Relaxed structures: MoSSe

In a sheet of MoSSe, every Mo atom was replaced by W or Re. Each began in the structure of MoSSe, and the atoms and the in-plane lattice relaxed within its symmetry.

A sheet of ReSSe, unstable to distortion according to a learned potential, relaxed in PBE (VASP):
3
Lattice="1.5671 2.7144 0 -3.1343 0 0 0 0 16.2076" pbc="T T F"
Se 0 0.906 6.362
Re -1.567 1.811 8.254
S 0 0.906 9.782
